Relaxed structures: SbNS2F6

Hydrostatic pressure was applied to SbNS2F6. The atoms and the lattice relaxed at each pressure.

SbNS2F6 (C2/m), relaxed in r2SCAN+D3(BJ) (our DFT code) (doubtful):
{"group": "C2/m", "cell": {"a": 9.59, "b": 6.483, "c": 5.264, "beta": 90.6}, "sites": [["F", "4i", 0.1098, 0, 0.7034], ["F", "8j", 0.117, 0.2063, 0.143], ["N", "2d", 0, 0.5, 0.5], ["S", "4i", 0.1395, 0.5, 0.6275], ["Sb", "2a", 0, 0, 0]]}

SbNS2F6 (C2/m), relaxed in rVV10 (our DFT code):
{"group": "C2/m", "cell": {"a": 9.592, "b": 6.479, "c": 5.304, "beta": 90.61}, "sites": [["F", "4i", 0.1107, 0, 0.6979], ["F", "8j", 0.1202, 0.2105, 0.1429], ["N", "2d", 0, 0.5, 0.5], ["S", "4i", 0.1412, 0.5, 0.6272], ["Sb", "2a", 0, 0, 0]]}

SbNS2F6 (C2/m), relaxed in r2SCAN+rVV10 (our DFT code):
{"group": "C2/m", "cell": {"a": 9.552, "b": 6.413, "c": 5.228, "beta": 90.51}, "sites": [["F", "4i", 0.1093, 0, 0.6999], ["F", "8j", 0.118, 0.2085, 0.1423], ["N", "2d", 0, 0.5, 0.5], ["S", "4i", 0.1396, 0.5, 0.6296], ["Sb", "2a", 0, 0, 0]]}

SbNS2F6 (C2/m), relaxed in HSE06+D3(BJ) (our DFT code):
{"group": "C2/m", "cell": {"a": 9.654, "b": 6.621, "c": 5.307, "beta": 90.58}, "sites": [["F", "4i", 0.1107, 0, 0.7093], ["F", "8j", 0.1148, 0.2014, 0.1439], ["N", "2d", 0, 0.5, 0.5], ["S", "4i", 0.1396, 0.5, 0.6193], ["Sb", "2a", 0, 0, 0]]}

SbNS2F6 (C2/m), relaxed in PBEsol+D3(BJ) (SIESTA):
{"group": "C2/m", "cell": {"a": 9.41, "b": 6.292, "c": 5.211, "beta": 90.99}, "sites": [["F", "4i", 0.1116, 0, 0.6915], ["F", "8j", 0.1248, 0.2163, 0.1438], ["N", "2d", 0, 0.5, 0.5], ["S", "4i", 0.142, 0.5, 0.6427], ["Sb", "2a", 0, 0, 0]]}

SbNS2F6 (C2/m), at 1 GPa, relaxed in r2SCAN+D3(BJ) (our DFT code):
{"group": "C2/m", "cell": {"a": 9.475, "b": 6.303, "c": 5.203, "beta": 90.34}, "sites": [["F", "4i", 0.109, 0, 0.6966], ["F", "8j", 0.1194, 0.2119, 0.1405], ["N", "2d", 0, 0.5, 0.5], ["S", "4i", 0.1403, 0.5, 0.6303], ["Sb", "2a", 0, 0, 0]]}

SbNS2F6 (C2/m), at 1 GPa, relaxed in rVV10 (our DFT code):
{"group": "C2/m", "cell": {"a": 9.496, "b": 6.302, "c": 5.249, "beta": 90.42}, "sites": [["F", "4i", 0.11, 0, 0.6921], ["F", "8j", 0.1223, 0.2162, 0.1407], ["N", "2d", 0, 0.5, 0.5], ["S", "4i", 0.1419, 0.5, 0.6299], ["Sb", "2a", 0, 0, 0]]}

SbNS2F6 (C2/m), at 1 GPa, relaxed in r2SCAN+rVV10 (our DFT code):
{"group": "C2/m", "cell": {"a": 9.446, "b": 6.239, "c": 5.184, "beta": 90.35}, "sites": [["F", "4i", 0.1085, 0, 0.6944], ["F", "8j", 0.1203, 0.2141, 0.1398], ["N", "2d", 0, 0.5, 0.5], ["S", "4i", 0.1407, 0.5, 0.631], ["Sb", "2a", 0, 0, 0]]}

SbNS2F6 (C2/m), at 1 GPa, relaxed in HSE06+D3(BJ) (our DFT code):
{"group": "C2/m", "cell": {"a": 9.524, "b": 6.415, "c": 5.224, "beta": 90.26}, "sites": [["F", "4i", 0.1095, 0, 0.7005], ["F", "8j", 0.1176, 0.2076, 0.141], ["N", "2d", 0, 0.5, 0.5], ["S", "4i", 0.1402, 0.5, 0.6241], ["Sb", "2a", 0, 0, 0]]}

SbNS2F6 (C2/m), at 2 GPa, relaxed in r2SCAN+D3(BJ) (our DFT code):
{"group": "C2/m", "cell": {"a": 9.389, "b": 6.158, "c": 5.17, "beta": 90.27}, "sites": [["F", "4i", 0.1084, 0, 0.6927], ["F", "8j", 0.1212, 0.2166, 0.1388], ["N", "2d", 0, 0.5, 0.5], ["S", "4i", 0.1414, 0.5, 0.6311], ["Sb", "2a", 0, 0, 0]]}

SbNS2F6 (C2/m), at 2 GPa, relaxed in rVV10 (our DFT code):
{"group": "C2/m", "cell": {"a": 9.419, "b": 6.16, "c": 5.219, "beta": 90.39}, "sites": [["F", "4i", 0.1094, 0, 0.6887], ["F", "8j", 0.1238, 0.2209, 0.1392], ["N", "2d", 0, 0.5, 0.5], ["S", "4i", 0.1429, 0.5, 0.6306], ["Sb", "2a", 0, 0, 0]]}

SbNS2F6 (C2/m), at 2 GPa, relaxed in r2SCAN+rVV10 (our DFT code):
{"group": "C2/m", "cell": {"a": 9.361, "b": 6.102, "c": 5.158, "beta": 90.26}, "sites": [["F", "4i", 0.108, 0, 0.6911], ["F", "8j", 0.1219, 0.2186, 0.1381], ["N", "2d", 0, 0.5, 0.5], ["S", "4i", 0.1419, 0.5, 0.6313], ["Sb", "2a", 0, 0, 0]]}

SbNS2F6 (C2/m), at 2 GPa, relaxed in HSE06+D3(BJ) (our DFT code):
{"group": "C2/m", "cell": {"a": 9.427, "b": 6.261, "c": 5.176, "beta": 90.15}, "sites": [["F", "4i", 0.1089, 0, 0.6955], ["F", "8j", 0.1196, 0.2124, 0.1392], ["N", "2d", 0, 0.5, 0.5], ["S", "4i", 0.1411, 0.5, 0.6265], ["Sb", "2a", 0, 0, 0]]}

SbNS2F6 (C2/m), at 3 GPa, relaxed in r2SCAN+D3(BJ) (our DFT code) (doubtful):
{"group": "C2/m", "cell": {"a": 9.318, "b": 6.038, "c": 5.148, "beta": 90.27}, "sites": [["F", "4i", 0.1079, 0, 0.6901], ["F", "8j", 0.1226, 0.2207, 0.1375], ["N", "2d", 0, 0.5, 0.5], ["S", "4i", 0.1425, 0.5, 0.6312], ["Sb", "2a", 0, 0, 0]]}

SbNS2F6 (C2/m), at 3 GPa, relaxed in rVV10 (our DFT code):
{"group": "C2/m", "cell": {"a": 9.355, "b": 6.056, "c": 5.189, "beta": 90.35}, "sites": [["F", "4i", 0.1093, 0, 0.686], ["F", "8j", 0.1249, 0.2245, 0.1384], ["N", "2d", 0, 0.5, 0.5], ["S", "4i", 0.1435, 0.5, 0.6317], ["Sb", "2a", 0, 0, 0]]}

SbNS2F6 (C2/m), at 3 GPa, relaxed in r2SCAN+rVV10 (our DFT code):
{"group": "C2/m", "cell": {"a": 9.293, "b": 5.986, "c": 5.141, "beta": 90.29}, "sites": [["F", "4i", 0.1075, 0, 0.6889], ["F", "8j", 0.1232, 0.2226, 0.1369], ["N", "2d", 0, 0.5, 0.5], ["S", "4i", 0.1429, 0.5, 0.6314], ["Sb", "2a", 0, 0, 0]]}

SbNS2F6 (C2/m), at 3 GPa, relaxed in HSE06+D3(BJ) (our DFT code):
{"group": "C2/m", "cell": {"a": 9.349, "b": 6.132, "c": 5.147, "beta": 90.12}, "sites": [["F", "4i", 0.1084, 0, 0.6923], ["F", "8j", 0.1211, 0.2166, 0.1379], ["N", "2d", 0, 0.5, 0.5], ["S", "4i", 0.142, 0.5, 0.6277], ["Sb", "2a", 0, 0, 0]]}

SbNS2F6 (C2/m), at 3 GPa, relaxed in PBEsol+D3(BJ) (SIESTA):
{"group": "C2/m", "cell": {"a": 9.225, "b": 5.915, "c": 5.099, "beta": 90.45}, "sites": [["F", "4i", 0.1111, 0, 0.6799], ["F", "8j", 0.1283, 0.2293, 0.1399], ["N", "2d", 0, 0.5, 0.5], ["S", "4i", 0.144, 0.5, 0.6446], ["Sb", "2a", 0, 0, 0]]}
